Computed properties of Zr3TiN4O2 (Amm2)

Zr3TiN4O2 was modelled from Zr2N2O (C2/m) by replacing 25% of the Zr by Ti in an ordered pattern.

How was it computed?
r2SCAN: meta-GGA DFT (our DFT code), gave the structure
HSE06: hybrid DFT (VASP), at the r2SCAN geometry
PBEsol: plane-wave DFT (our DFT code), relaxed for itself
MACE-MPA-0: machine-learned potential, relaxed for itself

Computing times, on virtual CPUs of a shared AMD EPYC server
Method | k-points | One run
r2SCAN (our DFT code) | 5×4×5 | 53 s on 1 CPU
PBEsol (our DFT code) | 5×4×5 | 40 s on 1 CPU
r2SCAN+D3(BJ)-ATM (our DFT code) | 5×4×5 | 29 s on 1 CPU
HSE06 (VASP) | 3×2×3 | not given
MACE-MPA-0 | n/a | under 1 s on 1 CPU
One run is the wall time to compute the 10-atom cell from scratch, at fixed geometry with those k-points, plus any analysis of its bands, orbitals and charges, which differs between methods.

Where are the atoms?
Orthorhombic, Amm2 (No. 38), with a = 5.585 Å, b = 5.587 Å, c = 10.801 Å
N 8f (0.243, 0.247, 0.2466)
O 2a (0, 0, 0.0147), 2b (1/2, 0, 0.4967)
Ti 2a (0, 0, 0.1830)
Zr 2b (1/2, 0, 0.6749), 2b (1/2, 0, 0.3173), 2a (0, 0, 0.8271)

Zr has 4 N at 2.13 to 2.16 and 1 O at 1.92 to 2.03 Å; Ti has 4 N at 2.05 and 1 O at 1.82 Å.

What does the calculation predict?
Property | r2SCAN | HSE06 | PBEsol | MACE-MPA-0
Band gap (eV) | 1.57 | 2.31 | 1.11 | n/a
Formation energy (eV/atom) | −2.289 | n/a | −2.126 | −2.050
Volume per atom (Å³) | 16.85 | n/a | 16.61 | 17.22
Mean static permittivity | 17.7 | n/a | 18.7 | n/a
Bulk modulus (GPa) | n/a | n/a | 159 | 131
Mean electronic permittivity | 5.83 | n/a | 6.56 | n/a
Shear modulus (GPa) | n/a | n/a | 39 | 22
Debye temperature from elasticity (K) | n/a | n/a | 408 | 311

In r2SCAN the gap is indirect; the valence edge is mainly N p; the conduction edge is mainly Zr d and Ti d.

What is known of its stability?
At 0 K, r2SCAN finds no imaginary vibration at the zone centre. Its r2SCAN energy of mixing from Zr2N2O and Ti2N2O in the I4/mmm structure is +24 meV/atom.